Relaxed structures from a DFT study of Ta on Zr's site in ZrO2 (P42/nmc)

They can include metastable forms and reference structures, such as a clean host or a free molecule. Learned potentials proposed many of the starting structures, and made any amorphous part.

A periodic cell (O40TaZr19, charge +1), relaxed in DD-RSH-CAM:
60
Lattice="3.6008 7.2017 -5.2272 3.6008 7.2017 5.2272 7.2017 -3.6008 -5.2272" pbc="T T T"
O 9.926 2.759 -8.133
O 8.088 4.474 -7.55
Zr 6.291 4.491 -6.562
Zr 9.892 4.49 -6.523
O 6.289 2.714 -5.512
O 9.924 2.683 -5.509
O 6.287 6.277 -5.547
O 9.918 6.296 -5.498
O 13.48 9.918 -5.522
O 8.066 0.907 -4.951
O 4.425 4.48 -4.961
O 8.142 4.491 -4.952
O 8.088 8.098 -4.899
O 11.767 8.078 -4.938
Zr 8.106 -0.882 -3.932
Zr 4.521 2.695 -3.913
Zr 8.103 2.7 -3.918
Zr 4.504 6.271 -3.944
Zr 8.097 6.278 -3.932
Zr 11.674 6.297 -3.896
Zr 8.101 9.931 -3.943
Zr 11.707 9.9 -3.922
O 6.322 -0.978 -2.884
O 2.707 2.685 -2.947
O 6.308 2.736 -2.895
O 9.9 2.66 -2.897
O 6.303 6.306 -2.938
O 9.88 6.378 -2.885
O 9.883 9.841 -2.907
O 6.303 9.894 -2.938
O 4.528 0.881 -2.295
O 8.091 0.884 -2.335
O 4.508 4.513 -2.345
O 8.12 4.513 -2.335
O 11.721 8.125 -2.323
O 8.101 11.687 -2.347
O 4.605 8.099 -2.224
O 7.998 8.103 -2.224
Zr 2.699 0.897 -1.312
Zr 6.318 0.885 -1.284
Zr 2.715 4.51 -1.339
Zr 6.316 4.49 -1.324
Zr 9.895 4.512 -1.286
Ta 6.299 8.098 -1.309
Zr 9.915 8.107 -1.297
Zr 6.296 11.715 -1.322
O 6.306 6.403 -0.393
O 6.306 9.796 -0.395
O 2.721 2.723 -0.322
O 6.333 2.682 -0.294
O 9.893 6.302 -0.27
O 0.915 0.903 0.33
O 4.581 4.52 0.267
O 8.043 4.52 0.288
O 4.512 8.102 0.321
O 8.102 8.1 0.321
Zr 4.486 6.306 1.316
Zr 8.13 6.301 1.328
O 6.301 6.314 2.281
O 4.478 8.12 2.932

A periodic cell (O40TaZr19, charge -1), relaxed in DD-RSH-CAM:
60
Lattice="3.6008 7.2017 -5.2272 3.6008 7.2017 5.2272 7.2017 -3.6008 -5.2272" pbc="T T T"
O 9.821 2.398 -8.387
O 8.123 4.452 -7.596
Zr 6.273 4.499 -6.528
Zr 9.877 4.726 -6.421
O 9.714 2.751 -5.73
O 13.672 9.842 -5.742
O 6.402 2.729 -5.536
O 6.201 6.285 -5.533
O 9.744 6.492 -5.369
O 8.027 0.867 -4.992
O 4.525 4.4 -4.975
O 8.074 4.611 -4.951
O 11.798 8.077 -5.017
O 7.781 8.158 -4.676
Zr 8.127 2.725 -4.047
Zr 4.444 6.259 -4.04
Zr 8.059 10.049 -3.988
Zr 8.087 -0.869 -3.948
Zr 11.556 9.86 -3.883
Zr 4.526 2.668 -3.796
Zr 8.039 6.345 -3.794
Zr 11.629 6.325 -3.849
O 9.944 3.043 -3.162
O 2.646 2.78 -2.904
O 6.398 2.773 -2.868
O 6.195 6.262 -2.878
O 6.304 9.772 -2.851
O 9.781 9.889 -2.872
O 6.316 -0.849 -2.799
O 9.881 6.312 -2.829
O 8.253 1.061 -2.475
O 4.328 7.823 -2.399
O 11.568 8.096 -2.376
O 8.043 11.745 -2.397
O 4.497 4.43 -2.33
O 8.082 4.618 -2.296
O 4.547 1.103 -2.084
O 7.943 7.942 -2.02
Zr 2.616 4.574 -1.458
Zr 6.51 0.934 -1.394
Zr 9.935 4.418 -1.41
Ta 6.001 8.166 -1.404
Zr 6.284 4.553 -1.329
Zr 2.745 0.964 -1.17
Zr 9.788 8.034 -1.172
Zr 6.297 11.398 -1.219
O 2.704 2.839 -0.255
O 6.315 6.47 -0.267
O 6.245 2.654 -0.241
O 9.915 6.164 -0.223
O 6.622 9.632 -0.196
O 4.569 4.632 0.239
O 4.423 8.148 0.221
O 0.981 0.938 0.297
O 8.019 4.432 0.265
O 8.528 8.043 0.604
Zr 8.146 6.193 1.285
Zr 4.614 6.371 1.338
O 6.382 6.324 2.352
O 4.582 8.159 2.878

A periodic cell (O40TaZr19, charge -2, net moment 1 μB), relaxed in DD-RSH-CAM:
60
Lattice="3.6008 7.2017 -5.2272 3.6008 7.2017 5.2272 7.2017 -3.6008 -5.2272" pbc="T T T"
O 9.821 2.336 -8.429
O 8.123 4.435 -7.617
Zr 6.293 4.504 -6.499
Zr 9.874 4.749 -6.44
O 9.637 2.756 -5.784
O 13.74 9.847 -5.779
O 6.425 2.713 -5.548
O 6.201 6.296 -5.519
O 9.712 6.501 -5.369
O 8.009 0.818 -4.956
O 4.557 4.393 -4.97
O 8.044 4.617 -4.956
O 11.787 8.106 -5.025
O 7.759 8.163 -4.641
Zr 8.136 2.695 -4.075
Zr 4.433 6.296 -4.067
Zr 8.062 10.072 -4.016
Zr 11.672 6.309 -3.921
Zr 11.533 9.847 -3.851
Zr 8.106 -0.931 -3.796
Zr 4.511 2.665 -3.767
Zr 8.04 6.35 -3.775
O 9.952 3.055 -3.201
O 2.627 2.775 -2.865
O 6.414 2.771 -2.879
O 6.156 6.234 -2.86
O 9.918 6.267 -2.864
O 9.755 9.88 -2.86
O 6.256 -0.789 -2.797
O 6.37 9.833 -2.814
O 8.286 1.112 -2.465
O 4.243 7.875 -2.51
O 11.553 8.089 -2.372
O 8.072 11.793 -2.389
O 4.488 4.378 -2.3
O 8.08 4.64 -2.294
O 4.552 1.181 -2.046
O 7.967 7.854 -2.011
Zr 6.529 0.932 -1.404
Zr 9.945 4.433 -1.444
Zr 2.603 4.559 -1.446
Ta 6.016 8.156 -1.429
Zr 6.278 4.56 -1.328
Zr 2.751 0.981 -1.164
Zr 9.804 8.013 -1.155
Zr 6.316 11.428 -1.211
O 6.225 2.66 -0.23
O 2.736 2.845 -0.24
O 9.861 6.147 -0.235
O 6.394 6.401 -0.22
O 6.525 9.697 -0.121
O 8.061 4.368 0.249
O 4.538 4.667 0.239
O 4.396 8.105 0.188
O 0.991 0.963 0.252
O 8.494 8.058 0.606
Zr 8.132 6.165 1.221
Zr 4.655 6.384 1.371
O 6.425 6.351 2.383
O 4.604 8.136 2.846

A periodic cell (O40TaZr19, net moment 1 μB), relaxed in DD-RSH-CAM:
60
Lattice="3.6008 7.2017 -5.2272 3.6008 7.2017 5.2272 7.2017 -3.6008 -5.2272" pbc="T T T"
O 9.902 2.719 -8.143
O 8.093 4.487 -7.547
Zr 6.3 4.5 -6.542
Zr 9.906 4.501 -6.526
O 6.312 2.72 -5.526
O 9.913 2.686 -5.528
O 6.319 6.293 -5.53
O 9.892 6.323 -5.527
O 13.494 9.914 -5.524
O 8.081 0.906 -4.935
O 4.481 4.506 -4.934
O 8.138 4.5 -4.934
O 8.078 8.113 -4.918
O 11.77 8.076 -4.934
Zr 8.104 -0.888 -3.944
Zr 4.492 2.693 -3.938
Zr 8.1 2.703 -3.914
Zr 4.508 6.299 -3.91
Zr 8.088 6.295 -3.94
Zr 11.67 6.298 -3.904
Zr 8.086 9.906 -3.905
Zr 11.698 9.897 -3.925
O 6.319 -0.959 -2.907
O 2.69 2.675 -2.93
O 6.298 2.721 -2.912
O 9.907 2.678 -2.917
O 6.317 6.24 -2.906
O 9.875 6.363 -2.907
O 9.897 9.872 -2.914
O 6.278 9.963 -2.911
O 4.51 0.896 -2.314
O 8.084 0.907 -2.319
O 4.487 4.489 -2.319
O 8.117 4.489 -2.32
O 4.54 8.037 -2.292
O 11.708 8.114 -2.32
O 8.053 8.163 -2.287
O 8.115 11.706 -2.322
Zr 2.697 0.905 -1.307
Zr 6.299 0.912 -1.308
Zr 2.695 4.507 -1.32
Zr 6.296 4.503 -1.314
Zr 9.898 4.486 -1.304
Ta 6.294 8.099 -1.322
Zr 9.89 8.106 -1.296
Zr 6.301 11.693 -1.315
O 2.698 2.714 -0.305
O 6.339 2.684 -0.295
O 6.249 6.347 -0.326
O 9.938 6.278 -0.302
O 6.397 9.851 -0.334
O 0.939 0.891 0.305
O 4.546 4.497 0.294
O 8.063 4.519 0.292
O 4.439 8.127 0.291
O 8.2 8.074 0.303
Zr 4.506 6.308 1.285
Zr 8.12 6.299 1.319
O 6.304 6.324 2.302
O 4.486 8.111 2.906

A periodic cell (O40TaZr19, charge -3), relaxed in DD-RSH-CAM:
60
Lattice="3.6008 7.2017 -5.2272 3.6008 7.2017 5.2272 7.2017 -3.6008 -5.2272" pbc="T T T"
O 9.933 2.926 -8.226
O 8.051 4.51 -7.533
Zr 10.083 4.541 -6.711
Zr 6.311 4.421 -6.421
O 9.683 6.299 -5.71
O 10.009 2.789 -5.592
O 6.369 2.579 -5.453
O 6.438 6.311 -5.534
O 13.397 9.827 -5.521
O 7.978 4.425 -4.864
O 4.582 4.478 -4.892
O 8.177 8.181 -4.912
O 8.312 0.907 -4.791
O 11.395 8.151 -4.798
Zr 4.289 2.436 -4.166
Zr 8.127 6.288 -4.061
Zr 8.122 -1.059 -4.009
Zr 11.695 9.955 -3.886
Zr 7.945 2.656 -3.816
Zr 4.588 6.206 -3.829
Zr 11.813 6.34 -3.849
Zr 8.047 9.948 -3.804
O 6.322 -1.073 -3.097
O 6.407 6.062 -2.966
O 9.877 6.441 -3.024
O 9.93 2.66 -2.91
O 6.243 10.141 -2.913
O 6.176 2.731 -2.801
O 9.889 9.864 -2.839
O 2.715 2.823 -2.728
O 4.455 0.774 -2.354
O 4.699 8.16 -2.384
O 8.158 4.401 -2.286
O 7.978 8.161 -2.3
O 11.779 8.246 -2.257
O 7.995 1.052 -2.202
O 4.454 4.788 -2.153
O 8.123 11.546 -2.214
Zr 2.642 0.864 -1.364
Zr 6.301 4.556 -1.38
Zr 9.868 8.054 -1.408
Zr 6.294 11.735 -1.421
Zr 9.911 4.417 -1.262
Zr 6.237 1.054 -1.18
Zr 2.688 4.466 -1.138
Ta 6.572 8.218 -0.816
O 10.415 6.239 -0.557
O 2.696 2.593 -0.226
O 6.281 2.867 -0.205
O 6.274 6.289 -0.189
O 6.027 10.113 -0.208
O 0.953 0.714 0.207
O 8.472 7.701 0.157
O 4.422 8.216 0.186
O 8.244 4.579 0.29
O 4.359 4.523 0.41
Zr 4.433 6.428 1.197
Zr 7.921 6.256 1.475
O 6.123 6.194 2.437
O 4.478 8.134 2.795

A periodic cell (O40TaZr19, charge -1, net moment 2 μB), relaxed in DD-RSH-CAM:
60
Lattice="3.6008 7.2017 -5.2272 3.6008 7.2017 5.2272 7.2017 -3.6008 -5.2272" pbc="T T T"
O 9.894 2.634 -8.143
O 8.126 4.494 -7.536
Zr 6.321 4.524 -6.525
Zr 9.929 4.516 -6.528
O 9.932 6.325 -5.562
O 6.348 2.713 -5.549
O 9.864 2.708 -5.543
O 6.285 6.327 -5.482
O 13.522 9.912 -5.524
O 8.098 8.101 -4.965
O 8.116 0.891 -4.915
O 4.52 4.51 -4.889
O 8.082 4.533 -4.913
O 11.693 8.129 -4.923
Zr 11.682 6.307 -3.955
Zr 8.113 -0.899 -3.891
Zr 4.443 2.717 -3.898
Zr 8.084 2.715 -3.929
Zr 4.49 6.346 -3.917
Zr 8.056 6.329 -3.896
Zr 8.086 9.883 -3.919
Zr 11.694 9.915 -3.911
O 6.289 -0.834 -2.945
O 6.288 2.628 -2.938
O 2.656 2.709 -2.863
O 9.887 2.752 -2.926
O 9.883 6.23 -2.949
O 6.27 6.259 -2.855
O 6.303 9.946 -2.857
O 9.888 9.96 -2.921
O 4.451 8.101 -2.407
O 8.128 8.097 -2.409
O 4.461 0.917 -2.343
O 8.115 0.914 -2.298
O 4.482 4.43 -2.271
O 8.056 4.479 -2.295
O 11.656 8.095 -2.311
O 8.101 11.759 -2.269
Zr 6.287 0.929 -1.351
Zr 2.682 0.914 -1.301
Zr 2.657 4.501 -1.295
Zr 6.267 4.548 -1.261
Zr 9.878 4.494 -1.34
Ta 6.289 8.115 -1.308
Zr 9.852 8.116 -1.304
Zr 6.306 11.684 -1.269
O 2.706 2.695 -0.257
O 6.276 2.713 -0.302
O 9.87 6.303 -0.337
O 6.305 6.287 -0.199
O 6.3 9.941 -0.196
O 0.894 0.923 0.267
O 4.474 4.514 0.339
O 8.115 4.502 0.309
O 4.449 8.1 0.263
O 8.138 8.127 0.257
Zr 4.512 6.316 1.331
Zr 8.081 6.334 1.272
O 6.313 6.288 2.361
O 4.506 8.074 2.894

A periodic cell (O40TaZr19, charge -3), relaxed in DD-RSH-CAM:
60
Lattice="3.6008 7.2017 -5.2272 3.6008 7.2017 5.2272 7.2017 -3.6008 -5.2272" pbc="T T T"
O 9.803 2.344 -8.476
O 8.134 4.407 -7.644
Zr 6.288 4.489 -6.56
Zr 9.89 4.757 -6.405
O 9.543 2.786 -5.861
O 13.858 9.785 -5.869
O 6.407 2.74 -5.512
O 6.221 6.245 -5.484
O 9.758 6.521 -5.362
O 8.008 0.873 -4.98
O 4.538 4.349 -5.001
O 8.087 4.644 -4.974
O 11.803 8.107 -5.049
O 7.763 8.186 -4.616
Zr 8.181 2.742 -4.08
Zr 4.42 6.215 -4.068
Zr 8.093 -0.883 -3.975
Zr 4.575 2.611 -3.781
Zr 11.644 6.317 -3.845
Zr 8.013 6.378 -3.768
Zr 11.434 9.888 -3.829
O 9.991 3.076 -3.249
O 6.458 2.723 -2.856
O 2.677 2.827 -2.941
O 9.878 6.271 -2.852
O 6.292 -0.849 -2.785
O 6.164 6.324 -2.833
O 9.689 9.685 -2.761
O 6.352 9.759 -2.836
O 8.315 1.04 -2.497
O 4.558 4.43 -2.366
O 4.29 7.832 -2.424
O 11.564 8.045 -2.381
O 8.054 11.773 -2.442
O 8.048 4.624 -2.323
O 4.591 1.264 -1.983
O 7.932 7.821 -1.941
Zr 2.665 4.576 -1.485
Zr 6.565 0.929 -1.431
Zr 9.926 4.387 -1.448
Ta 5.983 8.141 -1.435
Zr 6.296 4.545 -1.247
Zr 9.791 8.04 -1.157
Zr 6.318 11.349 -1.204
Zr 2.774 0.928 -1.144
O 2.649 2.832 -0.264
O 6.223 2.653 -0.202
O 9.985 6.15 -0.243
O 6.372 6.456 -0.202
O 6.634 9.585 -0.191
O 8.329 4.291 0.135
O 4.283 4.727 0.102
O 4.443 8.092 0.184
O 1.016 0.907 0.307
O 8.55 7.988 0.664
Zr 4.502 2.972 1.183
Zr 8.102 6.033 1.214
Zr 4.785 6.309 1.394
O 6.509 6.536 2.498
O 4.617 8.204 2.87
